Magnetic moments of K3VF8 (Cmcm)

The starting structure is that of Na3TiF8 (Cmcm), with Ti replaced by V, and Na replaced by K.

VASP relaxed the atoms and the lattice in PBE+U, with PBE PAW potentials (F, K_sv, V_pv), a 520 eV cutoff, Gaussian smearing of 0.05 eV, U = 3.25 eV on V d and 3×3×3 k-points along the computed cell's own vectors. r2SCAN was run once at that geometry, with no U, from the same starting spins. The spins are collinear and spin–orbit coupling is left out, so no moment has an orbital part. An atom's moment is the part within a sphere round it, so the atoms' moments needn't add up to the cell's.

Computing times, on virtual CPUs of a shared Intel Xeon server
Method | k-points | Work | Runs | Total CPU time
PBE+U (VASP) | 3×3×3 | 1 cell of 24 atoms, relaxed | 14 | 14 h
r2SCAN (VASP) | 3×3×3 | 1 cell of 24 atoms, fixed geometry | 1 | 1.8 h
A total includes any relaxation, mostly from another method's geometry, and further runs for band edges, spin states, other properties or references, whose cells and meshes can differ.

A machine-learned potential finds that the relaxed structure, once disturbed, distorts and gains about 36 meV per atom or more. The PBE+U formation energy is against the pure elements, each relaxed by the same method but with no U on V. It includes the fitted corrections of Wang et al. (2021) that the Materials Project uses: −0.462 eV for each F and −1.700 eV for each V. In a test on known compounds, such values lay typically 0.05 eV per atom from measured enthalpies, and over 0.18 in one case of ten. It doesn't show whether the crystal is stable against other compounds.

The crystal is orthorhombic, Cmcm (No. 63), with a = 8.344 Å, b = 16.190 Å, c = 7.133 Å. These and the sites are of the conventional cell, and the computed one has 24 atoms.

Element | Site | Position | Spin moment in PBE+U (μB) | Spin moment in r2SCAN (μB)
F | 8g | 0.1521, 0.4259, 1/4 | 0.00 | 0.00
F | 8g | 0.1561, 0.2675, 1/4 | 0.00 | 0.00
F | 8f | 0, 0.6537, 0.0077 | 0.00 | 0.00
F | 8f | 0, 0.1039, 0.0147 | 0.00 | 0.00
K | 4c | 0, 0.1976, 3/4 | 0.00 | 0.00
K | 8g | 0.2098, 0.0782, 1/4 | 0.00 | 0.00
V | 4c | 0, 0.3452, 1/4 | 0.00 | −0.01

Net spin moment of the 24-atom cell: PBE+U gives 0.00 μB, r2SCAN gives 0.00 μB
Formation energy: PBE+U gives −2.934 eV/atom
Volume: PBE+U gives 20.07 Å³ per atom

In PBE+U the state given has no atom with a moment of 0.1 μB or more, and a gap at the computed k-points. Its spins started with sizes of 3 μB on V. The crystal was first relaxed from a start with parallel spins, and one other pattern of signs was then tried at that geometry. That ended with much the same moments as the first. An order that wasn't tried may lie lower. The relaxation kept the symmetry of the atoms and their starting spins. Any distortions of under 0.02 Å were then averaged out.